Relaxed structures: In3Al3As4Sb2

In In3Al3As4Sb2, one In atom in 6 (next to 2 As and 2 Sb) was replaced by Mg, Zn or Cd. All runs used one cell of 24 atoms, in which the atoms and the lattice relaxed.

In3Al3As4Sb2 (P2), relaxed in r2SCAN:
{"group": "P2", "cell": {"a": 6.06, "b": 6.046, "c": 9.52, "beta": 108.55}, "sites": [["Al", "1a", 0, 0.5, 0], ["Al", "2e", 0.155, 0, 0.3102], ["As", "2e", 0.1503, 0.2558, 0.8417], ["As", "2e", 0.3086, 0.7442, 0.1584], ["In", "1c", 0.5, 0, 0], ["In", "2e", 0.3379, 0.5, 0.6758], ["Sb", "1b", 0, 0.7809, 0.5], ["Sb", "1d", 0.5, 0.219, 0.5]]}

In3Al3As4Sb2 (P2), relaxed in PBEsol:
{"group": "P2", "cell": {"a": 6.039, "b": 6.029, "c": 9.49, "beta": 108.55}, "sites": [["Al", "1a", 0, 0.5, 0], ["Al", "2e", 0.1547, 0, 0.3096], ["As", "2e", 0.1516, 0.2561, 0.8416], ["As", "2e", 0.31, 0.7439, 0.1585], ["In", "1c", 0.5, 0, 0], ["In", "2e", 0.3375, 0.5, 0.675], ["Sb", "1b", 0, 0.7816, 0.5], ["Sb", "1d", 0.5, 0.2183, 0.5]]}

In3Al3As4Sb2 (P2), relaxed in r2SCAN+D4:
{"group": "P2", "cell": {"a": 6.039, "b": 6.026, "c": 9.486, "beta": 108.56}, "sites": [["Al", "1a", 0, 0.5, 0], ["Al", "2e", 0.1549, 0, 0.3099], ["As", "2e", 0.1504, 0.2559, 0.8417], ["As", "2e", 0.3087, 0.7441, 0.1583], ["In", "1c", 0.5, 0, 0], ["In", "2e", 0.3379, 0.5, 0.6757], ["Sb", "1b", 0, 0.7812, 0.5], ["Sb", "1d", 0.5, 0.2187, 0.5]]}

In3Al3As4Sb2 (started in P2), relaxed in HSE06:
{"group": "C222", "cell": {"a": 6.053, "b": 18.075, "c": 6.041}, "sites": [["Al", "2d", 0, 0, 0.5], ["Al", "4g", 0, 0.1554, 0], ["As", "8l", 0.23, 0.0793, 0.2556], ["In", "2b", 0, 0.5, 0], ["In", "4h", 0, 0.3378, 0.5], ["Sb", "4k", 0.25, 0.25, 0.7803]]}

Mg substituting for In (next to 2 As and 2 Sb) in In3Al3As4Sb2 (P2), 1 in 6, relaxed in r2SCAN:
24
Lattice="6.0815 -0.0008 6.0731 -5.8971 0.0004 5.8885 2.9956 -9.179 0.0464" pbc="T T T"
Sb 1.547 -4.555 1.312
Al 3.04 -9.177 3.01
In 0.049 -6.23 2.99
In 3.041 -2.963 3.039
As 1.683 -7.713 4.481
As 1.438 -1.413 4.462
Sb -1.444 -4.56 4.676
Sb 4.579 -4.554 4.699
Al -2.9 -6.43 5.936
Al 3.086 -6.351 6.026
Al 0.11 -2.839 5.984
In -2.935 -0.007 5.95
In 3.119 -0.012 6.012
Al 6.063 -2.854 6.069
Sb 1.583 -4.56 7.345
As -1.504 -7.689 7.503
As -1.255 -1.418 7.487
As 4.492 -7.713 7.573
As 4.724 -1.445 7.597
Mg 0.138 -6.342 8.974
In 3.132 -2.998 9.015
Al 0.14 -0.008 8.998
As 1.784 -7.693 10.441
As 1.544 -1.451 10.45

Mg substituting for In (next to 2 As and 2 Sb) in In3Al3As4Sb2 (P2), 1 in 6, relaxed in PBEsol:
24
Lattice="6.0596 -0.0011 6.0561 -5.8678 0.0004 5.8638 2.983 -9.1626 0.0486" pbc="T T T"
Sb 1.545 -4.547 1.296
Al 3.027 -9.161 3.002
In 0.052 -6.207 2.979
In 3.028 -2.964 3.026
As 1.442 -1.407 4.444
As 1.671 -7.694 4.464
Sb -1.438 -4.555 4.669
Sb 4.559 -4.543 4.691
Al -2.884 -6.431 5.914
In -2.918 -0.007 5.926
Al 3.078 -6.343 6.007
Al 0.116 -2.831 5.961
In 3.109 -0.015 5.995
Al 6.039 -2.844 6.054
Sb 1.583 -4.552 7.317
As -1.484 -7.673 7.48
As -1.251 -1.415 7.459
As 4.486 -7.698 7.553
As 4.699 -1.443 7.579
Mg 0.144 -6.317 8.947
In 3.127 -3.006 8.988
Al 0.149 -0.014 8.966
As 1.778 -7.682 10.402
As 1.555 -1.451 10.413

Mg substituting for In (next to 2 As and 2 Sb) in In3Al3As4Sb2 (P2), 1 in 6, relaxed in r2SCAN+D4:
24
Lattice="6.0584 -0.0008 6.0507 -5.8715 0.0004 5.8636 2.9834 -9.1493 0.0471" pbc="T T T"
Sb 1.541 -4.539 1.304
Al 3.029 -9.148 2.999
In 0.05 -6.209 2.979
In 3.03 -2.955 3.027
As 1.434 -1.407 4.444
As 1.677 -7.688 4.464
Sb -1.435 -4.545 4.661
Sb 4.563 -4.542 4.681
Al -2.887 -6.41 5.912
In -2.922 -0.008 5.926
Al 3.075 -6.332 6.002
Al 0.112 -2.826 5.961
Al 6.039 -2.843 6.047
In 3.108 -0.011 5.989
Sb 1.575 -4.548 7.315
As -1.495 -7.663 7.474
As 4.476 -7.688 7.545
As -1.248 -1.412 7.458
As 4.705 -1.44 7.569
Mg 0.14 -6.322 8.939
In 3.122 -2.992 8.98
Al 0.142 -0.008 8.962
As 1.78 -7.666 10.399
As 1.541 -1.446 10.408

Mg substituting for In (next to 2 As and 2 Sb) in In3Al3As4Sb2 (P2), 1 in 6, relaxed in HSE06:
24
Lattice="6.0633 -0.0026 6.0646 -5.9116 0.0007 5.9124 2.9962 -9.1698 0.0395" pbc="T T T"
Sb 1.523 -4.571 1.31
Al 3.037 -9.161 3.006
In 0.04 -6.207 2.994
In 3.018 -2.965 3.015
As 1.663 -7.711 4.479
As 1.436 -1.415 4.46
Sb -1.436 -4.571 4.685
Sb 4.547 -4.544 4.7
Al -2.913 -6.389 5.951
Al 3.069 -6.366 6.028
Al 0.096 -2.833 5.982
In -2.953 -0.002 5.967
In 3.104 -0.005 6.01
Al 6.043 -2.853 6.072
Sb 1.583 -4.545 7.345
As -1.521 -7.677 7.512
As -1.28 -1.428 7.497
As 4.477 -7.717 7.577
As 4.695 -1.447 7.597
Mg 0.118 -6.33 8.988
In 3.121 -2.995 9.039
Al 0.113 -0.012 9.01
As 1.76 -7.687 10.455
As 1.516 -1.462 10.466

Zn substituting for In (next to 2 As and 2 Sb) in In3Al3As4Sb2 (P2), 1 in 6, relaxed in r2SCAN:
24
Lattice="6.0318 -0.0004 6.0235 -5.8932 0 5.8847 2.9816 -9.1293 0.0349" pbc="T T T"
Sb 1.531 -4.529 1.305
In 0.036 -6.192 2.979
In 3.038 -2.971 3.032
Al 0.06 -0.003 2.956
As 1.663 -7.683 4.453
As 1.424 -1.442 4.455
Sb 4.602 -4.621 4.606
Sb -1.462 -4.525 4.648
Al -2.911 -6.371 5.921
In 0.041 -9.118 5.991
In 6.061 -9.116 5.987
Al 3.05 -6.315 5.987
Al 0.09 -2.851 5.989
Al 6.011 -2.855 5.989
Sb 1.5 -4.617 7.373
As 4.442 -7.674 7.522
As -1.472 -7.595 7.529
As -1.281 -1.422 7.466
As 4.682 -1.434 7.515
Zn 0.103 -6.282 8.93
In 3.063 -2.957 8.945
Al 3.06 -9.111 8.987
As 1.677 -7.586 10.338
As 1.485 -1.414 10.404

Zn substituting for In (next to 2 As and 2 Sb) in In3Al3As4Sb2 (P2), 1 in 6, relaxed in PBEsol:
24
Lattice="6.0009 0 5.9944 -5.875 -0.0003 5.8683 2.9688 -9.1097 0.0317" pbc="T T T"
Sb 1.515 -4.525 1.288
Al 0.058 -0.005 2.944
In 0.032 -6.164 2.966
In 3.017 -2.972 3.011
As 1.643 -7.666 4.429
As 1.424 -1.44 4.437
Sb 4.584 -4.619 4.573
Sb -1.453 -4.521 4.643
Al -2.905 -6.356 5.902
In 0.032 -9.094 5.968
In 6.032 -9.09 5.958
Al 3.03 -6.301 5.96
Al 0.09 -2.84 5.97
Al 5.975 -2.844 5.955
Sb 1.48 -4.615 7.353
As -1.293 -1.421 7.439
As 4.421 -7.656 7.491
As -1.465 -7.573 7.51
As 4.646 -1.434 7.483
Zn 0.093 -6.266 8.897
In 3.047 -2.96 8.915
Al 3.037 -9.09 8.95
As 1.651 -7.563 10.29
As 1.476 -1.413 10.361

Zn substituting for In (next to 2 As and 2 Sb) in In3Al3As4Sb2 (P2), 1 in 6, relaxed in r2SCAN+D4:
24
Lattice="6.013 -0.0004 6.0061 -5.8605 0.0004 5.8535 2.969 -9.1082 0.0382" pbc="T T T"
Sb 1.528 -4.516 1.295
Al 0.063 -0.005 2.944
In 0.04 -6.177 2.966
In 3.026 -2.965 3.023
As 1.66 -7.664 4.435
As 1.422 -1.437 4.439
Sb 4.587 -4.609 4.592
Sb -1.453 -4.513 4.633
Al -2.891 -6.365 5.894
In 0.047 -9.099 5.967
In 6.043 -9.098 5.969
Al 3.045 -6.305 5.966
Al 0.097 -2.845 5.967
Al 5.992 -2.848 5.968
Sb 1.505 -4.605 7.345
As -1.267 -1.416 7.435
As 4.434 -7.655 7.497
As -1.455 -7.576 7.499
As 4.672 -1.429 7.489
Zn 0.113 -6.267 8.894
In 3.063 -2.951 8.913
Al 3.058 -9.09 8.954
As 1.682 -7.566 10.295
As 1.492 -1.408 10.361

Cd substituting for In (next to 2 As and 2 Sb) in In3Al3As4Sb2 (P2), 1 in 6, relaxed in r2SCAN:
24
Lattice="6.0768 -0.0003 6.0724 -5.9082 0.0002 5.9036 2.9967 -9.18 0.0423" pbc="T T T"
Sb 1.542 -4.566 1.309
Al 3.041 -9.172 3.014
In 0.042 -6.229 2.994
In 3.028 -2.964 3.035
As 1.671 -7.719 4.482
As 1.431 -1.412 4.465
Sb -1.451 -4.568 4.684
Sb 4.54 -4.548 4.73
Al -2.91 -6.428 5.945
Al 3.079 -6.377 6.031
Al 0.101 -2.84 5.986
In -2.943 -0.014 5.961
In 3.111 -0.015 6.015
Al 6.06 -2.852 6.074
Sb 1.613 -4.551 7.324
As -1.513 -7.698 7.506
As -1.268 -1.43 7.498
As 4.487 -7.725 7.58
As 4.723 -1.44 7.602
Cd 0.129 -6.264 8.986
In 3.132 -2.991 9.025
Al 0.125 -0.014 9.004
As 1.773 -7.707 10.456
As 1.528 -1.458 10.459

Cd substituting for In (next to 2 As and 2 Sb) in In3Al3As4Sb2 (P2), 1 in 6, relaxed in PBEsol:
24
Lattice="6.0481 -0.0009 6.0441 -5.8911 -0.0006 5.8869 2.985 -9.1536 0.0405" pbc="T T T"
Sb 1.528 -4.559 1.296
Al 3.03 -9.143 2.999
In 0.038 -6.198 2.982
In 3.008 -2.964 3.016
As 1.431 -1.408 4.445
As 1.649 -7.699 4.46
Sb -1.443 -4.56 4.677
Sb 4.517 -4.544 4.704
Al -2.903 -6.407 5.927
In -2.939 -0.015 5.941
Al 3.06 -6.367 6.006
Al 0.101 -2.828 5.964
Al 6.026 -2.844 6.045
In 3.096 -0.012 5.991
Sb 1.6 -4.545 7.3
As -1.498 -7.668 7.489
As -1.279 -1.431 7.472
As 4.469 -7.705 7.553
As 4.69 -1.438 7.572
Cd 0.122 -6.231 8.953
In 3.119 -2.992 8.995
Al 0.113 -0.015 8.971
As 1.743 -7.678 10.409
As 1.518 -1.459 10.417

Cd substituting for In (next to 2 As and 2 Sb) in In3Al3As4Sb2 (P2), 1 in 6, relaxed in r2SCAN+D4:
24
Lattice="6.0555 -0.0003 6.0523 -5.8834 0.0003 5.8799 2.9852 -9.1507 0.0431" pbc="T T T"
Sb 1.537 -4.551 1.302
Al 3.031 -9.142 3.004
In 0.043 -6.208 2.983
In 3.017 -2.956 3.025
As 1.427 -1.406 4.448
As 1.665 -7.694 4.466
Sb -1.444 -4.553 4.669
Sb 4.523 -4.534 4.716
Al -2.897 -6.411 5.923
In -2.93 -0.015 5.938
Al 3.069 -6.36 6.009
Al 0.103 -2.83 5.964
In 3.101 -0.016 5.995
Al 6.038 -2.842 6.054
Sb 1.61 -4.537 7.296
As -1.502 -7.672 7.479
As -1.26 -1.424 7.47
As 4.473 -7.7 7.554
As 4.708 -1.434 7.577
Cd 0.132 -6.241 8.953
In 3.124 -2.983 8.993
Al 0.127 -0.014 8.971
As 1.768 -7.681 10.417
As 1.526 -1.452 10.42

Cd substituting for In (next to 2 As and 2 Sb) in In3Al3As4Sb2 (P2), 1 in 6, relaxed in HSE06:
24
Lattice="6.0568 -0.0036 6.0645 -5.9375 0.0044 5.9447 3.0047 -9.1544 0.0292" pbc="T T T"
Sb 1.524 -4.568 1.313
Al 3.039 -9.14 3.01
In 0.033 -6.193 3.002
In 3.015 -2.96 3.021
As 1.657 -7.7 4.484
As 1.425 -1.414 4.467
Sb -1.452 -4.567 4.693
Sb 4.528 -4.537 4.724
Al -2.933 -6.366 5.973
Al 3.061 -6.361 6.036
Al 0.077 -2.826 5.992
In -2.967 -0.005 5.987
In 3.087 -0.007 6.022
Al 6.039 -2.845 6.079
Sb 1.588 -4.536 7.332
As -1.54 -7.677 7.52
As -1.303 -1.434 7.521
As 4.467 -7.709 7.586
As 4.686 -1.442 7.607
Cd 0.097 -6.254 9.012
Al 0.086 -0.011 9.03
In 3.101 -2.984 9.051
As 1.739 -7.688 10.485
As 1.486 -1.465 10.487
